Relaxed structures: SnSi5C2Ge4

One point defect at a time was put into SnSi5C2Ge4: C vacancy (next to 3 Si and 1 Sn); Si vacancy (site 3 of 5); Si vacancy (site 4 of 5). The perfect cell has 24 atoms. Its lattice was held, and the atoms relaxed.

SnSi5C2Ge4 (P1), relaxed in r2SCAN:
24
Lattice="0.0146 -3.6397 6.0252 -0.0146 -3.6397 -6.0252 9.912 1.8199 0.0234" pbc="T T T"
Ge 2.276 -3.643 -3.096
Ge 5.689 -1.821 -3.07
C 8.458 -3.639 -2.954
Sn 0.661 -5.463 -2.344
Si 4.47 -3.641 -2.344
Sn 0.661 -1.823 -2.344
Si 7.815 -1.819 -2.059
Ge 4.612 -3.638 -0.036
Ge 4.612 0.001 -0.036
C 7.8 -5.458 0.071
C 7.8 -1.819 0.071
Ge 0.895 -5.458 0.183
Ge 0.895 -1.819 0.183
Si 5.947 -5.459 0.61
Si 2.298 -3.638 0.634
Si 5.947 -1.819 0.61
Si 2.298 0.001 0.634
Si 8.52 -3.639 0.989
Si 8.52 0.001 0.989
Ge 2.291 -3.643 2.929
Ge 5.703 -1.821 2.955
C 8.472 -3.639 3.071
Si 4.484 -3.641 3.681
Si 7.829 -1.819 3.966

A neutral C vacancy (next to 3 Si and 1 Sn) in SnSi5C2Ge4 (P1), 24-atom cell, relaxed in r2SCAN:
23
Lattice="0.0146 -3.6397 6.0252 -0.0146 -3.6397 -6.0252 9.912 1.8199 0.0234" pbc="T T T"
Ge 2.209 -4.116 -3.072
Ge 5.754 -1.822 -2.994
Sn 9.334 -3.64 -2.556
Sn 0.873 -1.825 -2.613
Si 4.465 -3.658 -2.332
Si 7.899 -1.585 -1.862
Ge 1.04 -1.842 -0.077
Ge 0.929 -5.448 -0.012
Ge 4.703 -3.643 -0.018
Ge 4.582 0.009 -0.034
C 7.828 -5.636 0.129
C 7.814 -1.652 0.122
Si 2.357 -3.633 0.646
Si 2.287 -0.013 0.645
Si 6.001 -5.515 0.688
Si 5.993 -1.76 0.689
Si 8.702 -0.011 0.803
Si 8.61 -3.636 1.107
Ge 2.215 -3.17 2.949
Ge 5.844 -1.79 3.042
C 8.565 -3.647 3.188
Si 4.485 -3.599 3.663
Si 7.949 -2.065 4.172

A neutral C vacancy (next to 3 Si and 1 Sn) in SnSi5C2Ge4 (P1), 24-atom cell, relaxed in PBEsol (doubtful: it relaxed to a cell whose proportions differ from the given one's by over 8%):
23
Lattice="0.0162 -3.4905 5.8744 -0.0162 -3.4905 -5.8744 10.2964 1.7453 0.0244" pbc="T T T"
Ge 2.315 -3.991 -2.923
Ge 6.124 -1.808 -2.882
Sn 0.773 -1.726 -2.733
Sn 9.836 -3.484 -2.503
Si 4.579 -3.458 -2.301
Si 8.253 -1.569 -1.826
Ge 0.977 -1.782 -0.148
Ge 4.82 -3.484 0.01
Ge 4.733 -0.006 -0.041
C 8.125 -5.328 0.134
Ge 0.905 -5.23 0.138
C 8.117 -1.657 0.142
Si 2.381 -0.061 0.616
Si 6.282 -5.293 0.668
Si 2.434 -3.456 0.65
Si 6.278 -1.686 0.697
Si 9.013 -0.003 0.804
Si 8.813 -3.485 1.016
Ge 2.429 -3.035 2.987
Ge 6.116 -1.653 3.024
C 8.805 -3.483 3.051
Si 4.739 -3.495 3.51
Si 8.264 -1.911 4.042

A neutral Si vacancy (site 3 of 5) in SnSi5C2Ge4 (P1), 24-atom cell, relaxed in r2SCAN (doubtful: the result may have an error that comes from the set-up or the analysis):
23
Lattice="0.0146 -3.6397 6.0252 -0.0146 -3.6397 -6.0252 9.912 1.8199 0.0234" pbc="T T T"
Ge 5.492 -1.793 -3.214
Ge 2.323 -3.705 -3.099
C 8.396 -3.54 -3.015
Sn 0.543 -5.411 -2.299
Sn 0.629 -1.868 -2.348
Si 4.492 -3.669 -2.224
Si 7.717 -1.8 -2.18
C 8.126 -5.464 -0.039
C 7.739 -1.798 -0.048
Ge 4.697 -3.861 0.139
Ge 4.633 0.163 0.1
Ge 0.911 -5.426 0.231
Ge 0.87 -1.862 0.195
Si 2.368 -3.619 0.645
Si 5.958 -1.822 0.615
Si 2.291 -0.03 0.618
Si 8.503 -3.758 0.915
Si 8.475 0.109 0.906
Ge 2.253 -3.574 2.947
C 8.458 -3.725 3.022
Ge 5.748 -1.82 2.976
Si 4.446 -3.582 3.779
Si 7.855 -1.839 4.066

A neutral Si vacancy (site 3 of 5) in SnSi5C2Ge4 (P1), 24-atom cell, relaxed in PBEsol (doubtful: it relaxed to a cell whose proportions differ from the given one's by over 8%):
23
Lattice="0.0162 -3.4905 5.8744 -0.0162 -3.4905 -5.8744 10.2964 1.7453 0.0244" pbc="T T T"
Ge 5.749 -1.711 -3.168
Ge 2.428 -3.617 -3.018
C 8.686 -3.451 -2.932
Sn 0.607 -1.781 -2.347
Sn 0.477 -5.194 -2.202
Si 4.627 -3.513 -2.13
Si 8.016 -1.719 -2.103
C 8.456 -5.225 -0.025
C 8.06 -1.731 -0.015
Ge 4.8 0.237 0.148
Ge 4.971 -3.895 0.216
Ge 0.852 -1.819 0.214
Ge 0.945 -5.146 0.332
Si 2.592 -3.428 0.485
Si 2.396 -0.049 0.529
Si 6.216 -1.764 0.568
Si 8.804 -3.538 0.897
Si 8.77 0.061 0.897
Ge 2.359 -3.358 2.804
C 8.761 -3.511 2.949
Ge 6.001 -1.751 2.917
Si 4.557 -3.432 3.692
Si 8.169 -1.753 3.929

A neutral Si vacancy (site 4 of 5) in SnSi5C2Ge4 (P1), 24-atom cell, relaxed in r2SCAN:
23
Lattice="0.0146 -3.6397 6.0252 -0.0146 -3.6397 -6.0252 9.912 1.8199 0.0234" pbc="T T T"
Si 2.402 -3.64 -4.899
Ge 5.509 -1.818 -3.168
C 8.376 -3.635 -2.956
Ge 3.988 -3.657 -2.791
Sn 0.638 -5.169 -2.357
Sn 0.618 -2.095 -2.37
Si 7.673 -1.85 -2.111
Ge 4.408 -3.639 -0.319
Ge 4.551 -0.008 -0.065
C 7.723 -5.422 0.022
C 7.734 -1.861 0.007
Ge 0.932 -5.542 0.27
Ge 0.922 -1.731 0.256
Si 5.852 -5.403 0.493
Si 5.865 -1.883 0.499
Si 2.222 -3.633 0.683
Si 8.483 -3.644 0.969
Si 8.479 0.008 0.986
Ge 5.562 -1.831 2.867
Ge 2.096 -3.632 2.976
C 8.369 -3.638 3.061
Si 4.319 -3.637 3.662
Si 7.749 -1.795 3.92

A neutral Si vacancy (site 4 of 5) in SnSi5C2Ge4 (P1), 24-atom cell, relaxed in PBEsol (doubtful: it relaxed to a cell whose proportions differ from the given one's by over 8%):
23
Lattice="0.0162 -3.4905 5.8744 -0.0162 -3.4905 -5.8744 10.2964 1.7453 0.0244" pbc="T T T"
Si 2.407 -3.486 -4.603
Ge 5.814 -1.779 -3.019
C 8.694 -3.492 -2.91
Ge 4.106 -3.51 -2.657
Sn 0.618 -4.962 -2.42
Sn 0.604 -2.008 -2.424
Si 8.022 -1.759 -2.053
Ge 4.614 -3.493 -0.263
C 8.04 -5.222 0.015
C 8.041 -1.758 0.007
Ge 4.621 -0.006 0.026
Ge 0.883 -5.355 0.199
Ge 0.878 -1.612 0.191
Si 6.161 -5.211 0.509
Si 6.166 -1.778 0.516
Si 2.339 -3.484 0.575
Si 8.768 -3.485 0.929
Si 8.768 -0.004 0.929
Ge 2.246 -3.486 2.872
Ge 5.861 -1.725 2.864
C 8.683 -3.486 2.966
Si 4.483 -3.489 3.59
Si 8.087 -1.732 3.825
